Relaxed structures: GaGeSb

In GaGeSb, every Sb atom was replaced by As, Pb or Bi. Each began in the structure of GaGeSb, and the atoms and the lattice relaxed within its symmetry.

GaGeSb (R-3m), relaxed in optPBE-vdW (VASP):
{"group": "R-3m", "cell": {"a": 4.298, "c": 31.981}, "sites": [["Ga", "6c", 0, 0, 0.0389], ["Ge", "6c", 0, 0, 0.1784], ["Sb", "6c", 0, 0, 0.2632]]}

GaGeSb (R-3m), relaxed in r2SCAN+SOC (our DFT code):
{"group": "R-3m", "cell": {"a": 4.221, "c": 31.413}, "sites": [["Ga", "6c", 0, 0, 0.039], ["Ge", "6c", 0, 0, 0.1785], ["Sb", "6c", 0, 0, 0.2632]]}

GaGeSb (R-3m), relaxed in LDA (CP2K):
{"group": "R-3m", "cell": {"a": 4.164, "c": 31.04}, "sites": [["Ga", "6c", 0, 0, 0.0389], ["Ge", "6c", 0, 0, 0.1784], ["Sb", "6c", 0, 0, 0.2631]]}

GaGeAs (R-3m), relaxed in PBEsol (our DFT code):
{"group": "R-3m", "cell": {"a": 4.0, "c": 29.729}, "sites": [["As", "6c", 0, 0, 0.2627], ["Ga", "6c", 0, 0, 0.0412], ["Ge", "6c", 0, 0, 0.1802]]}

GaGeAs (R-3m), relaxed in optPBE-vdW (VASP):
{"group": "R-3m", "cell": {"a": 4.084, "c": 30.32}, "sites": [["As", "6c", 0, 0, 0.2625], ["Ga", "6c", 0, 0, 0.0412], ["Ge", "6c", 0, 0, 0.1801]]}

GaGeAs (R-3m), relaxed in r2SCAN+SOC (our DFT code):
{"group": "R-3m", "cell": {"a": 4.004, "c": 29.781}, "sites": [["As", "6c", 0, 0, 0.2625], ["Ga", "6c", 0, 0, 0.0412], ["Ge", "6c", 0, 0, 0.1802]]}

GaGeAs (R-3m), relaxed in HSE06 (our DFT code):
{"group": "R-3m", "cell": {"a": 4.015, "c": 29.852}, "sites": [["As", "6c", 0, 0, 0.2622], ["Ga", "6c", 0, 0, 0.0415], ["Ge", "6c", 0, 0, 0.1802]]}

GaGePb (R-3m), unstable to distortion according to a learned potential, relaxed in PBEsol (our DFT code):
{"group": "R-3m", "cell": {"a": 4.066, "c": 34.794}, "sites": [["Ga", "6c", 0, 0, 0.0349], ["Ge", "6c", 0, 0, 0.1784], ["Pb", "6c", 0, 0, 0.2572]]}

GaGePb (R-3m), unstable to distortion according to a learned potential, relaxed in optPBE-vdW (VASP):
{"group": "R-3m", "cell": {"a": 4.165, "c": 35.707}, "sites": [["Ga", "6c", 0, 0, 0.0349], ["Ge", "6c", 0, 0, 0.1783], ["Pb", "6c", 0, 0, 0.2571]]}

GaGePb (R-3m), unstable to distortion according to a learned potential, relaxed in r2SCAN+SOC (our DFT code):
{"group": "R-3m", "cell": {"a": 4.111, "c": 34.337}, "sites": [["Ga", "6c", 0, 0, 0.0354], ["Ge", "6c", 0, 0, 0.1783], ["Pb", "6c", 0, 0, 0.2582]]}

GaGePb (R-3m), unstable to distortion according to a learned potential, relaxed in HSE06 (our DFT code):
{"group": "R-3m", "cell": {"a": 4.099, "c": 34.802}, "sites": [["Ga", "6c", 0, 0, 0.0352], ["Ge", "6c", 0, 0, 0.1783], ["Pb", "6c", 0, 0, 0.2571]]}

GaGeBi (R-3m), relaxed in PBEsol (our DFT code):
{"group": "R-3m", "cell": {"a": 4.312, "c": 32.089}, "sites": [["Bi", "6c", 0, 0, 0.2628], ["Ga", "6c", 0, 0, 0.038], ["Ge", "6c", 0, 0, 0.1768]]}

GaGeBi (R-3m), relaxed in optPBE-vdW (VASP):
{"group": "R-3m", "cell": {"a": 4.404, "c": 32.818}, "sites": [["Bi", "6c", 0, 0, 0.2628], ["Ga", "6c", 0, 0, 0.038], ["Ge", "6c", 0, 0, 0.177]]}

GaGeBi (R-3m), relaxed in r2SCAN+SOC (our DFT code):
{"group": "R-3m", "cell": {"a": 4.327, "c": 32.318}, "sites": [["Bi", "6c", 0, 0, 0.2628], ["Ga", "6c", 0, 0, 0.0379], ["Ge", "6c", 0, 0, 0.1768]]}

GaGeBi (R-3m), relaxed in HSE06 (our DFT code):
{"group": "R-3m", "cell": {"a": 4.323, "c": 32.269}, "sites": [["Bi", "6c", 0, 0, 0.2631], ["Ga", "6c", 0, 0, 0.0383], ["Ge", "6c", 0, 0, 0.1778]]}

GaGeBi (R-3m), relaxed in LDA (CP2K):
{"group": "R-3m", "cell": {"a": 4.26, "c": 31.731}, "sites": [["Bi", "6c", 0, 0, 0.2629], ["Ga", "6c", 0, 0, 0.0381], ["Ge", "6c", 0, 0, 0.177]]}

GaGeAs (R-3m), held on the lattice of GaGeSb, relaxed in r2SCAN (our DFT code):
{"group": "R-3m", "cell": {"a": 4.221, "c": 31.412}, "sites": [["As", "6c", 0, 0, 0.2619], ["Ga", "6c", 0, 0, 0.0417], ["Ge", "6c", 0, 0, 0.1802]]}

GaGeAs (R-3m), held on the lattice of GaGeSb, relaxed in PBEsol (our DFT code):
{"group": "R-3m", "cell": {"a": 4.207, "c": 31.339}, "sites": [["As", "6c", 0, 0, 0.262], ["Ga", "6c", 0, 0, 0.0418], ["Ge", "6c", 0, 0, 0.1802]]}

GaGeAs (R-3m), held on the lattice of GaGeSb, relaxed in optPBE-vdW (VASP):
{"group": "R-3m", "cell": {"a": 4.299, "c": 31.98}, "sites": [["As", "6c", 0, 0, 0.2619], ["Ga", "6c", 0, 0, 0.0417], ["Ge", "6c", 0, 0, 0.1802]]}

GaGeAs (R-3m), held on the lattice of GaGeSb, relaxed in r2SCAN+SOC (our DFT code):
{"group": "R-3m", "cell": {"a": 4.221, "c": 31.412}, "sites": [["As", "6c", 0, 0, 0.2619], ["Ga", "6c", 0, 0, 0.0417], ["Ge", "6c", 0, 0, 0.1802]]}

GaGeAs (R-3m), held on the lattice of GaGeSb, relaxed in HSE06 (our DFT code):
{"group": "R-3m", "cell": {"a": 4.228, "c": 31.438}, "sites": [["As", "6c", 0, 0, 0.2615], ["Ga", "6c", 0, 0, 0.042], ["Ge", "6c", 0, 0, 0.1802]]}
